Relaxed structures: Hf5TiN6

In Hf5TiN6, every Hf atom was replaced by Zr, Nb or Mo. Each began in the structure of Hf5TiN6, and the atoms and the lattice relaxed within its symmetry.

Mo5TiN6 (P-3m1), held on the lattice of Hf5TiN6, relaxed in PBE (Quantum ESPRESSO):
{"group": "P-3m1", "cell": {"a": 3.187, "c": 15.541}, "sites": [["Mo", "1b", 0, 0, 0.5], ["Mo", "2d", "1/3", "2/3", 0.3408], ["Mo", "2d", "1/3", "2/3", 0.8423], ["N", "2c", 0, 0, 0.2633], ["N", "2d", "1/3", "2/3", 0.0809], ["N", "2d", "1/3", "2/3", 0.5762], ["Ti", "1a", 0, 0, 0]]}
